Relaxed structures: CsF

The crystal structure of CsF was changed from rocksalt to Pm-3m, wurtzite or zinc blende. The composition was held, and the atoms and the lattice relaxed within each structure's symmetry.

CsF (Pm-3m), unstable to distortion according to a learned potential, relaxed in PBEsol (VASP):
{"group": "Pm-3m", "cell": {"a": 3.591}, "sites": [["Cs", "1a", 0, 0, 0], ["F", "1b", 0.5, 0.5, 0.5]]}

CsF (P63/mmc), relaxed in PBEsol (VASP):
{"group": "P6_3/mmc", "cell": {"a": 4.973, "c": 5.938}, "sites": [["Cs", "2d", "1/3", "2/3", 0.75], ["F", "2c", "1/3", "2/3", 0.25]]}

CsF (F-43m), relaxed in PBEsol (VASP):
{"group": "F-43m", "cell": {"a": 6.506}, "sites": [["Cs", "4a", 0, 0, 0], ["F", "4d", 0.25, 0.25, 0.75]]}
